Monoclinic RbMnB3F12 from first principles

The starting structure is that of CsPbB3F12 (Cm), with Pb replaced by Mn, and Cs replaced by Rb.

VASP relaxed the atoms and the lattice in PBE+U, with PBE PAW potentials (B, F, Mn_pv, Rb_sv), a 520 eV cutoff, Gaussian smearing of 0.05 eV, U = 3.9 eV on Mn d and 4×4×4 k-points along the computed cell's own vectors. r2SCAN was run once at that geometry, with no U, from the same starting spins. The spins are collinear and spin–orbit coupling is left out, so no moment has an orbital part. An atom's moment is the part within a sphere round it, so the atoms' moments needn't add up to the cell's. In a test, such moments on V to Ni lay typically 0.2 to 0.4 μB from measured ordered moments.

Computing times, on virtual CPUs of a shared Intel Xeon server
Method | k-points | Work | Runs | Total CPU time
PBE+U (VASP) | 4×4×4 | 1 cell of 17 atoms, relaxed | 2 | 32 min
r2SCAN (VASP) | 4×4×4 | 1 cell of 17 atoms, fixed geometry | 1 | 60 min
A total includes any relaxation, mostly from another method's geometry, and further runs for band edges, spin states, other properties or references, whose cells and meshes can differ.

The atoms moved far, or the cell changed much in shape, as it relaxed. So its bonds may not be those of the starting structure. The relaxed crystal lies within 0.1 Å of the higher symmetry Amm2. In a test of crystals so near a higher symmetry, about one in twenty had stopped over 1 meV per atom short of its minimum. The PBE+U formation energy is against the pure elements, each relaxed by the same method but with no U on Mn. It includes the fitted corrections of Wang et al. (2021) that the Materials Project uses: −0.462 eV for each F and −1.668 eV for each Mn. In a test on known compounds, such values lay typically 0.05 eV per atom from measured enthalpies, and over 0.18 in one case of ten. It doesn't show whether the crystal is stable against other compounds.

The crystal is monoclinic (Cm). Its 17-atom cell in fractional coordinates:
a, b, c = 6.519, 6.519, 6.642 Å; α, β, γ = 89.88°, 89.88°, 101.77°
B 0.994 0.994 0.5001
B 0.0745 0.4727 0.9998
B 0.4727 0.0745 0.9998
F 0.9731 0.2012 0.4992
F 0.2012 0.9731 0.4992
F 0.8854 0.8854 0.3268
F 0.8866 0.8866 0.6754
F 0.9074 0.5911 0.0015
F 0.1914 0.5176 0.8248
F 0.9681 0.2547 0.0003
F 0.1935 0.5166 0.173
F 0.5176 0.1914 0.8248
F 0.5911 0.9074 0.0015
F 0.2547 0.9681 0.0003
F 0.5166 0.1935 0.173
Mn 0.9219 0.9219 0.001
Rb 0.4501 0.4501 0.4995

Spin moments in μB, in the same order of atoms:
PBE+U: 0.00 0.00 0.00 0.00 0.00 0.02 0.02 0.02 0.00 0.02 0.00 0.00 0.02 0.02 0.00 4.70 0.00
r2SCAN: 0.00 0.01 0.01 0.00 0.00 0.02 0.02 0.02 0.00 0.02 0.00 0.00 0.02 0.02 0.00 4.66 0.00

Property | Method and value
Net spin moment of the 17-atom cell | PBE+U gives 5.00 μB, r2SCAN gives 5.00 μB
Formation energy | PBE+U gives −3.201 eV/atom
Volume | PBE+U gives 16.25 Å³ per atom

In PBE+U the state given has parallel spins, and a gap at the computed k-points. Its spins started with sizes of 5 μB on Mn. The crystal was relaxed from a start with parallel spins. No other order was tried, so the true one is left open. The relaxation kept the symmetry of the atoms and their starting spins. Any distortions of under 0.02 Å were then averaged out.